Relaxed structures: ZrTi5

In ZrTi5, one Zr atom in 4 was replaced by V or Ta. All runs used one cell of 24 atoms, in which the atoms and the lattice relaxed.

V substituting for Zr in ZrTi5 (P-6m2), 1 in 4, spin-polarized, relaxed in PBEsol (Quantum ESPRESSO):
{"group": "P-6m2", "cell": {"a": 5.843, "c": 14.032}, "sites": [["Ti", "1c", "1/3", "2/3", 0], ["Ti", "2g", 0, 0, 0.164], ["Ti", "2h", "1/3", "2/3", 0.3206], ["Ti", "3j", 0.3337, 0.1668, 0], ["Ti", "6n", 0.3266, 0.1633, 0.3258], ["Ti", "6n", 0.501, 0.002, 0.1631], ["V", "1b", 0, 0, 0.5], ["Zr", "3k", 0.004, 0.502, 0.5]]}

Ta substituting for Zr in ZrTi5 (P-6m2), 1 in 4, relaxed in PBEsol (Quantum ESPRESSO):
{"group": "P-6m2", "cell": {"a": 5.865, "c": 14.088}, "sites": [["Ta", "1b", 0, 0, 0.5], ["Ti", "1c", "1/3", "2/3", 0], ["Ti", "2g", 0, 0, 0.1622], ["Ti", "2h", "1/3", "2/3", 0.3199], ["Ti", "3j", 0.3339, 0.167, 0], ["Ti", "6n", 0.3284, 0.1642, 0.3227], ["Ti", "6n", 0.5005, 0.001, 0.1623], ["Zr", "3k", 0.0018, 0.5009, 0.5]]}
